Crystal record: NaSrHgP (F-43m)

This crystal was derived from NaSrHgSb (F-43m) by replacing Sb by P.

How was it computed?
The geometry is from HSE06 (our DFT code, 420 eV cutoff) under symmetry constraints. Single-point runs followed with PBEsol+D3(BJ)+SOC (VASP). Values from r2SCAN (our DFT code) follow a separate relaxation.

Computing times, on virtual CPUs of a shared Intel Xeon server
Method | k-points | One run
HSE06 (our DFT code) | 7×7×7 | 2.6 min on 2 CPUs
HSE06 (VASP) | 3×3×3 | not given
r2SCAN (our DFT code) | 7×7×7 | 75 s on 1 CPU
PBEsol+D3(BJ)+SOC (VASP) | 7×7×7 | not given
rSCAN (GPAW) | 7×7×7 | not given
MS0 (VASP) | 7×7×7 | not given
HSE03 (VASP) | 4×4×4 | not given
RPA@r2SCAN (VASP) | n/a | not given
One run is the wall time to compute the 4-atom cell from scratch, at fixed geometry with those k-points, plus any analysis of its bands, orbitals and charges, which differs between methods. Semilocal runs correct the energies, forces and stresses of HSE06 (VASP) for a coarse k-mesh, and a single run's time leaves them out. The RPA's time for a cell covers about twenty starts of its program, on the primitive cell and several k-meshes, which count as one run.

The formation energy's elemental references include orthorhombic P.

What does the calculation predict?
Property | Method and value
Band gap (eV) | HSE06 gives 0.97, r2SCAN gives 0.95, PBEsol+D3(BJ)+SOC gives 0.46
Formation energy (eV/atom) | HSE06 gives −0.577, r2SCAN gives −0.671
Volume per atom (Å³) | HSE06 gives 25.52, r2SCAN gives 25.29
Harmonic-mean electron mass (m_e) | r2SCAN gives 0.274
Harmonic-mean hole mass (m_e) | r2SCAN gives 0.31

In HSE06 the gap is direct. The cohesive energies that follow leave out zero-point motion and spin-orbit coupling. Auxiliary-field quantum Monte Carlo (AFQMC, in our DFT code with VASP) gives a cohesive energy of 2.30 ± 0.07 eV/atom at the HSE06 geometry, while PBEsol gives 2.42, r2SCAN gives 2.34, Hartree-Fock gives 0.95 and the RPA on Hartree-Fock's orbitals gives 2.05.

What is known of its stability?
At 0 K, PBEsol in our DFT code finds no imaginary vibration at the zone centre. The RPA's numerical error is about 5 meV per atom in a crystal with a clear gap and 15 in one without, or at times three times that, so it doesn't resolve smaller differences. In RPA@r2SCAN (VASP), at the HSE06 geometry, this crystal's formation energy from the elements is −0.649 eV/atom.

Where are the atoms?
data_NaSrHgP
_symmetry_space_group_name_H-M 'F-43m'
_symmetry_Int_Tables_number 216
_cell_length_a 7.419
_cell_length_b 7.419
_cell_length_c 7.419
_cell_angle_alpha 90
_cell_angle_beta 90
_cell_angle_gamma 90
loop_
_atom_site_label
_atom_site_fract_x
_atom_site_fract_y
_atom_site_fract_z
Na1 0 0 0
Sr1 0 0 0.5
P1 0.25 0.25 0.75
Hg1 0.25 0.25 0.25